Relaxed structures: Fe3Ga

The outermost plane of Fe on both faces of a (110) film of Fe3Ga was replaced by Mn or Ru. The film has 16 atoms in its cell. They relaxed, at the in-plane lattice that an earlier step gave it.

A (110) film of Fe3Ga, about 8 Å thick, spin-polarized, relaxed in PBEsol (GPAW):
16
Lattice="4.0288 0 0 0 5.6976 0 0 0 19.0099" pbc="T T F"
Ga 2.014 2.849 6.188
Fe 2.014 0 6.467
Fe 0 1.44 6.589
Fe 0 4.258 6.589
Fe 2.014 1.444 8.366
Fe 2.014 4.254 8.366
Ga 0 0 8.615
Fe 0 2.849 8.581
Fe 2.014 0 10.429
Ga 2.014 2.849 10.395
Fe 0 1.405 10.644
Fe 0 4.293 10.644
Fe 2.014 1.409 12.421
Fe 2.014 4.289 12.421
Fe 0 2.849 12.543
Ga 0 0 12.822

A (110) film of Fe3Ga, about 8 Å thick, with Ru for the outermost Fe, spin-polarized, relaxed in PBEsol (GPAW):
16
Lattice="4.0288 0 0 0 5.6976 0 0 0 19.6264" pbc="T T F"
Ga 2.014 2.849 6.138
Ru 2.014 0 6.613
Ru 0 1.498 6.865
Ru 0 4.2 6.865
Fe 2.014 1.497 8.615
Fe 2.014 4.201 8.615
Ga 0 0 8.925
Fe 0 2.849 8.991
Fe 2.014 0 10.635
Ga 2.014 2.849 10.701
Fe 0 1.352 11.012
Fe 0 4.346 11.012
Ru 2.014 1.351 12.761
Ru 2.014 4.346 12.761
Ru 0 2.849 13.014
Ga 0 0 13.488
